Relaxed structures: GaSe

Sheets with different numbers of (0001) layers were taken from layered GaSe, stacked as in the bulk. Each sheet stands free in vacuum, and its atoms and in-plane lattice relaxed.

GaSe (P63/mmc), relaxed in LDA (CP2K):
{"group": "P6_3/mmc", "cell": {"a": 3.726, "c": 15.843}, "sites": [["Ga", "4f", "1/3", "2/3", 0.174], ["Se", "4f", "1/3", "2/3", 0.6004]]}

A sheet of GaSe (P63/mmc), 1 layer, relaxed in rev-vdW-DF2 (Quantum ESPRESSO):
4
Lattice="3.7829 0 0 -1.8915 3.2761 0 0 0 17.8134" pbc="T T F"
Se 1.891 1.092 6.501
Ga 0 2.184 7.683
Ga 0 2.184 10.131
Se 1.891 1.092 11.313

A sheet of GaSe (P63/mmc), 1 layer, relaxed in LDA (CP2K):
4
Lattice="3.7172 0 0 -1.8586 3.2192 0 0 0 17.8134" pbc="T T F"
Se 1.859 1.073 6.535
Ga 0 2.146 7.703
Ga 0 2.146 10.11
Se 1.859 1.073 11.278

A sheet of GaSe (P63/mmc), 2 layers, relaxed in rev-vdW-DF2 (Quantum ESPRESSO):
8
Lattice="3.7816 0 0 -1.8908 3.275 0 0 0 25.8616" pbc="T T F"
Se 1.891 1.092 6.484
Ga 0 2.183 7.666
Ga 0 2.183 10.112
Se 1.891 1.092 11.296
Se 0 2.183 14.566
Ga 1.891 1.092 15.749
Ga 1.891 1.092 18.196
Se 0 2.183 19.378

A sheet of GaSe (P63/mmc), 2 layers, relaxed in LDA (CP2K):
8
Lattice="3.7216 0 0 -1.8608 3.223 0 0 0 25.8616" pbc="T T F"
Se 1.861 1.074 6.604
Ga 0 2.149 7.77
Ga 0 2.149 10.179
Se 1.861 1.074 11.346
Se 0 2.149 14.516
Ga 1.861 1.074 15.683
Ga 1.861 1.074 18.092
Se 0 2.149 19.257

A sheet of GaSe (P63/mmc), 3 layers, relaxed in rev-vdW-DF2 (Quantum ESPRESSO):
12
Lattice="3.7859 0 0 -1.8929 3.2787 0 0 0 33.9098" pbc="T T F"
Se 1.893 1.093 6.541
Ga 0 2.186 7.721
Ga 0 2.186 10.167
Se 1.893 1.093 11.347
Se 0 2.186 14.554
Ga 1.893 1.093 15.733
Ga 1.893 1.093 18.177
Se 0 2.186 19.356
Se 1.893 1.093 22.563
Ga 0 2.186 23.743
Ga 0 2.186 26.189
Se 1.893 1.093 27.369

A sheet of GaSe (P63/mmc), 3 layers, relaxed in LDA (CP2K):
12
Lattice="3.722 0 0 -1.861 3.2234 0 0 0 33.9098" pbc="T T F"
Se 1.861 1.074 6.646
Ga 0 2.149 7.812
Ga 0 2.149 10.218
Se 1.861 1.074 11.385
Se 0 2.149 14.585
Ga 1.861 1.074 15.751
Ga 1.861 1.074 18.159
Se 0 2.149 19.325
Se 1.861 1.074 22.524
Ga 0 2.149 23.691
Ga 0 2.149 26.098
Se 1.861 1.074 27.263
